Relaxed structures: WMoSe2Te2

In WMoSe2Te2, every W atom was replaced by Nb or Pt. Each began in the structure of WMoSe2Te2, and the atoms and the lattice relaxed within its symmetry.

WMoSe2Te2 (P3m1), relaxed in PBE+D3(BJ) (GPAW):
{"group": "P3m1", "cell": {"a": 3.381, "c": 13.221}, "sites": [["Mo", "1a", 0, 0, 0.2639], ["Se", "1a", 0, 0, 0.6125], ["Se", "1b", "1/3", "2/3", 0.3866], ["Te", "1a", 0, 0, 0.8783], ["Te", "1b", "1/3", "2/3", 0.1226], ["W", "1b", "1/3", "2/3", 0.7361]]}

NbMoSe2Te2 (P3m1), relaxed in PBE+D3(BJ) (GPAW):
{"group": "P3m1", "cell": {"a": 3.446, "c": 13.143}, "sites": [["Mo", "1a", 0, 0, 0.2651], ["Nb", "1b", "1/3", "2/3", 0.7337], ["Se", "1a", 0, 0, 0.6093], ["Se", "1b", "1/3", "2/3", 0.3863], ["Te", "1a", 0, 0, 0.8812], ["Te", "1b", "1/3", "2/3", 0.1243]]}

PtMoSe2Te2 (P3m1), relaxed in PBE+D3(BJ) (GPAW):
{"group": "P3m1", "cell": {"a": 3.464, "c": 12.773}, "sites": [["Mo", "1a", 0, 0, 0.2684], ["Pt", "1b", "1/3", "2/3", 0.7305], ["Se", "1a", 0, 0, 0.6086], ["Se", "1b", "1/3", "2/3", 0.3931], ["Te", "1a", 0, 0, 0.875], ["Te", "1b", "1/3", "2/3", 0.1244]]}

PtMoSe2Te2 (P3m1), relaxed in rev-vdW-DF2 (VASP):
{"group": "P3m1", "cell": {"a": 3.501, "c": 13.152}, "sites": [["Mo", "1a", 0, 0, 0.2703], ["Pt", "1b", "1/3", "2/3", 0.728], ["Se", "1a", 0, 0, 0.6108], ["Se", "1b", "1/3", "2/3", 0.3915], ["Te", "1a", 0, 0, 0.8692], ["Te", "1b", "1/3", "2/3", 0.1302]]}
